Relaxed structures: CsTlBr4

The amount of Se in CsTlBr4 was varied, by putting it in place of one Br atom (site 1 of 4) in cells of 48 and 24 atoms. In each cell the atoms and the lattice relaxed.

CsTlBr4 (P212121), relaxed in r2SCAN:
{"group": "P2_12_12_1", "cell": {"a": 7.007, "b": 7.637, "c": 17.982}, "sites": [["Br", "4a", 0.0332, 0.0539, 0.1671], ["Br", "4a", 0.0447, 0.3062, 0.9562], ["Br", "4a", 0.0696, 0.6021, 0.7466], ["Br", "4a", 0.142, 0.3179, 0.5559], ["Cs", "4a", 0.1393, 0.0519, 0.3731], ["Tl", "4a", 0.116, 0.0266, 0.6327]]}

CsTlBr4 (P212121), relaxed in PBEsol:
{"group": "P2_12_12_1", "cell": {"a": 6.934, "b": 7.491, "c": 17.683}, "sites": [["Br", "4a", 0.0255, 0.0536, 0.1708], ["Br", "4a", 0.0379, 0.3048, 0.9581], ["Br", "4a", 0.0727, 0.6013, 0.7461], ["Br", "4a", 0.1524, 0.3232, 0.5559], ["Cs", "4a", 0.1508, 0.055, 0.3743], ["Tl", "4a", 0.1231, 0.0269, 0.6334]]}

CsTlBr4 (P212121), relaxed in HSE06:
{"group": "P2_12_12_1", "cell": {"a": 7.16, "b": 7.852, "c": 18.377}, "sites": [["Br", "4a", 0.033, 0.3099, 0.9527], ["Br", "4a", 0.0472, 0.0425, 0.1704], ["Br", "4a", 0.0743, 0.5927, 0.7498], ["Br", "4a", 0.1322, 0.3106, 0.5581], ["Cs", "4a", 0.1363, 0.0435, 0.375], ["Tl", "4a", 0.1126, 0.0303, 0.6337]]}

Se substituting for Br (site 1 of 4) in CsTlBr4 (P212121), 3.12% Se, spin-polarized, relaxed in r2SCAN:
48
Lattice="-6.9622 7.6211 -0.0736 -6.9804 -7.638 -0.0862 7.1763 0.0242 18.223" pbc="T T T"
Br -3.264 1.57 0.611
Br -10.082 1.298 0.708
Br -4.43 -2.523 0.889
Br -4.745 5.373 1.139
Cs -8.156 -3.108 2.097
Tl -4.072 -0.295 2.191
Cs -7.866 3.762 2.181
Tl -11.599 0.004 2.425
Br -6.451 0.22 3.148
Se 0.238 1.184 3.499
Br -2.25 -0.766 4.02
Br -9.987 -0.733 4.415
Br -3.828 2.93 4.446
Br -3.908 -4.425 4.463
Br -7.128 -3.287 5.877
Br -7.054 4.154 5.922
Tl -2.55 -4.021 6.646
Tl -2.558 3.633 6.597
Cs -5.887 0.398 6.803
Cs 1.146 0.337 6.969
Br -9.374 1.389 7.968
Br -2.367 1.395 7.972
Br -3.666 -2.305 8.219
Br -3.716 5.226 8.267
Br -7.208 -1.511 9.833
Br -0.256 -1.504 9.916
Br -5.933 2.371 10.065
Br 1.046 2.417 10.135
Cs -2.484 -4.203 11.378
Cs -2.468 3.378 11.357
Tl -6.107 0.153 11.468
Tl 0.88 0.18 11.505
Br -3.636 -0.41 12.089
Br 3.36 -0.407 12.064
Br 0.659 -3.102 13.477
Br 0.642 4.566 13.525
Br -7.401 0.726 13.643
Br -0.395 0.732 13.686
Br -3.081 -4.215 15.102
Br -3.109 3.414 15.08
Tl -0.598 -3.649 15.68
Tl -0.653 4.015 15.708
Cs 2.739 -0.405 15.781
Cs -4.279 -0.406 15.859
Br -0.779 -1.382 17.004
Br -0.818 6.215 17.122
Br 0.532 2.303 17.231
Br 0.53 -5.251 17.351

Se substituting for Br (site 1 of 4) in CsTlBr4 (P212121), 3.12% Se, spin-polarized, relaxed in PBEsol:
48
Lattice="-6.9555 7.4997 -0.072 -6.8652 -7.4168 -0.0449 7.0596 -0.0745 18.0213" pbc="T T T"
Br -3.4 1.668 0.455
Br -10.02 1.325 0.618
Br -4.392 -2.478 0.898
Br -4.821 5.255 1.196
Cs -8.098 -3.006 2.111
Tl -4.011 -0.208 2.119
Cs -7.932 3.726 2.131
Tl -11.45 0.11 2.463
Br -6.346 0.22 3.208
Se -6.417 -6.068 3.599
Br -1.876 -0.432 3.658
Br -4 -4.292 4.449
Br -9.753 -0.586 4.388
Br -3.918 2.93 4.451
Br -7.05 -3.117 5.827
Br -7.067 4.113 5.767
Tl -2.546 -3.905 6.6
Tl -2.557 3.558 6.559
Cs -5.88 0.473 6.814
Cs 1.173 0.208 6.965
Br -2.332 1.302 7.877
Br -9.297 1.391 7.926
Br -3.669 -2.232 8.212
Br -3.72 5.094 8.276
Br -7.169 -1.47 9.74
Br -0.297 -1.541 9.812
Br 1.053 2.328 10.039
Br -5.858 2.36 10.032
Cs -2.404 3.214 11.224
Cs -2.398 -4.184 11.284
Tl -6.056 0.139 11.418
Tl 0.867 0.107 11.419
Br 3.324 -0.487 11.999
Br -3.607 -0.425 12.07
Br 0.622 -3.092 13.373
Br 0.571 4.416 13.372
Br -7.419 0.692 13.547
Br -0.457 0.651 13.564
Br -3.23 3.279 14.819
Br -3.133 -4.223 14.907
Tl -0.677 -3.656 15.545
Tl -0.804 3.875 15.506
Cs 2.569 -0.529 15.626
Cs -4.383 -0.491 15.74
Br -0.907 -1.397 16.86
Br -0.988 6.07 16.912
Br 0.419 2.214 17.043
Br 0.52 -5.199 17.218

Se substituting for Br (site 1 of 4) in CsTlBr4 (P212121), 3.12% Se, spin-polarized, relaxed in HSE06:
48
Lattice="-7.1705 7.8357 -0.0766 -7.1884 -7.8517 -0.0289 7.3134 -0.0479 18.77" pbc="T T T"
Br -3.768 1.641 0.668
Br -10.689 1.352 0.793
Br -4.716 -2.49 0.905
Br -5.198 5.649 1.286
Cs -8.572 -3.241 2.227
Tl -4.246 -0.326 2.246
Cs -8.257 3.726 2.204
Tl -12.073 0.043 2.594
Br -6.471 0.112 3.513
Br -2.198 -0.764 3.781
Se 0.286 1.256 3.773
Br -10.331 -0.701 4.429
Br -3.984 -4.482 4.726
Br -3.862 3.001 4.795
Br -7.37 -3.285 6.023
Br -7.294 4.215 5.977
Tl -2.535 -4.147 6.83
Tl -2.453 3.666 6.846
Cs 1.356 0.091 7.22
Cs -5.912 0.399 7.185
Br -9.532 1.486 8.132
Br -2.166 1.456 8.206
Br -3.517 -2.404 8.444
Br -3.616 5.244 8.52
Br -7.191 -1.552 10.232
Br -0.04 -1.596 10.313
Br -5.913 2.324 10.508
Br 1.308 2.297 10.486
Cs -2.32 3.44 11.64
Cs -2.394 -4.316 11.72
Tl -6.167 0.12 11.897
Tl 1.041 0.118 11.897
Br 3.415 -0.561 12.655
Br -3.79 -0.526 12.675
Br -7.606 0.694 13.945
Br -0.389 0.705 13.948
Br 0.508 4.631 14.016
Br 0.453 -3.225 14.147
Br -3.312 3.462 15.318
Br -3.309 -4.492 15.453
Tl -0.934 4.117 16.089
Tl -0.945 -3.801 16.233
Cs 2.457 -0.474 16.348
Cs -4.751 -0.405 16.475
Br -1.142 6.312 17.465
Br -1.223 -1.573 17.572
Br 0.132 2.367 17.643
Br 0.16 -5.412 17.897

Se substituting for Br (site 1 of 4) in CsTlBr4 (P212121), 6.25% Se, spin-polarized, relaxed in r2SCAN:
24
Lattice="6.8782 0.0298 -0.0211 0.0283 7.656 -0.1543 -0.053 -0.3637 18.524" pbc="T T T"
Br 3.892 1.661 0.552
Br 2.811 5.425 0.913
Cs 6.295 4.059 2.161
Tl 2.889 0.048 2.396
Br 5.336 7.485 3.666
Se 0.941 0.86 3.851
Br 3.047 3.822 4.23
Br 6.546 3.609 6.327
Tl 3.95 3.372 6.611
Cs 0.161 7.292 7.104
Br 3.565 1.042 7.694
Br 3.039 5.085 8.341
Br 6.352 5.586 10.248
Br 0.281 1.887 10.326
Cs 3.766 3.215 11.631
Tl 0.411 -0.214 11.897
Br 3.001 7.087 12.162
Br 0.472 4.177 13.695
Br 6.184 0.37 14.136
Br 3.699 3.259 15.402
Tl 6.198 3.753 15.966
Cs 2.731 6.986 15.999
Br 6.173 5.968 17.359
Br 0.502 2.029 17.52

Se substituting for Br (site 1 of 4) in CsTlBr4 (P212121), 6.25% Se, spin-polarized, relaxed in PBEsol:
24
Lattice="6.9284 -0.0086 -0.0575 -0.0122 7.4087 -0.1206 -0.1507 -0.2751 18.2674" pbc="T T T"
Br 3.704 1.65 0.353
Br 2.517 5.266 1.13
Cs 5.989 3.995 1.927
Tl 2.871 0.216 2.44
Br 5.465 0.046 3.591
Se 0.875 1.199 3.793
Br 3.003 3.538 4.31
Br 6.644 3.686 6.208
Tl 4.112 3.274 6.64
Cs 0.425 7.269 7.028
Br 3.914 0.904 7.695
Br 3.009 4.851 8.37
Br 6.335 5.467 9.954
Br 0.634 1.913 10.226
Cs 4.121 2.892 11.425
Tl 0.52 7.166 11.61
Br 2.999 6.673 12.193
Br 0.265 4.101 13.514
Br 6.131 0.381 13.79
Br 3.449 2.993 15.014
Tl 5.895 3.565 15.649
Cs 2.259 6.593 15.901
Br 5.714 5.791 17.028
Br 0.336 2.074 17.28
